Relaxed structures: Ga4Te2SeS

A uniaxial stress strained a sheet of Ga4Te2SeS along a shortest lattice vector. Positive strain is tensile. The atoms and the rest of the lattice relaxed, so that the only stress is the imposed one.

A sheet of Ga4Te2SeS, relaxed in PBEsol (VASP):
8
Lattice="3.8636 0 0 0 6.6409 0 0 0 18.2012" pbc="T T F"
Te 0 4.353 6.531
Se 1.932 1.046 6.813
Ga 1.932 3.237 7.915
Ga 0 6.6 7.921
Ga 1.932 3.32 10.345
Ga 0 6.486 10.345
S 0 4.355 11.314
Te 1.932 1.025 11.699

A sheet of Ga4Te2SeS, -2% uniaxial strain along a shortest lattice vector, relaxed in PBEsol (VASP):
8
Lattice="3.7864 0 0 0 6.6715 0 0 0 18.2012" pbc="T T F"
Te 0 4.378 6.519
Se 1.893 1.06 6.798
Ga 1.893 3.24 7.922
Ga 0 6.619 7.916
Ga 0 6.511 10.339
Ga 1.893 3.33 10.351
S 0 4.387 11.33
Te 1.893 1.038 11.71

A sheet of Ga4Te2SeS, -1% uniaxial strain along a shortest lattice vector, relaxed in PBEsol (VASP):
8
Lattice="3.825 0 0 0 6.6556 0 0 0 18.2012" pbc="T T F"
Te 0 4.365 6.525
Se 1.913 1.053 6.806
Ga 1.913 3.239 7.919
Ga 0 6.609 7.918
Ga 1.913 3.325 10.348
Ga 0 6.498 10.342
S 0 4.37 11.322
Te 1.913 1.031 11.705

A sheet of Ga4Te2SeS, +1% uniaxial strain along a shortest lattice vector, relaxed in PBEsol (VASP):
8
Lattice="3.9023 0 0 0 6.6252 0 0 0 18.2012" pbc="T T F"
Te 0 4.341 6.537
Se 1.951 1.039 6.82
Ga 1.951 3.234 7.912
Ga 0 6.591 7.924
Ga 1.951 3.315 10.343
Ga 0 6.473 10.349
S 0 4.339 11.306
Te 1.951 1.019 11.693

A sheet of Ga4Te2SeS, +2% uniaxial strain along a shortest lattice vector, relaxed in PBEsol (VASP):
8
Lattice="3.9409 0 0 0 6.6091 0 0 0 18.2012" pbc="T T F"
Te 0 4.329 6.544
Se 1.97 1.033 6.828
Ga 1.97 3.231 7.908
Ga 0 6.581 7.927
Ga 1.97 3.309 10.34
Ga 0 6.46 10.352
S 0 4.322 11.298
Te 1.97 1.012 11.688

A sheet of Ga4Te2SeS, +2% uniaxial strain along a shortest lattice vector, other dimensions held, relaxed in PBEsol (VASP):
8
Lattice="3.9409 0 0 0 6.6407 0 0 0 18.2012" pbc="T T F"
Te 0 4.35 6.548
Se 1.97 1.039 6.831
Ga 1.97 3.244 7.909
Ga 0 6.61 7.927
Ga 1.97 3.325 10.34
Ga 0 6.489 10.352
S 0 4.346 11.295
Te 1.97 1.019 11.683
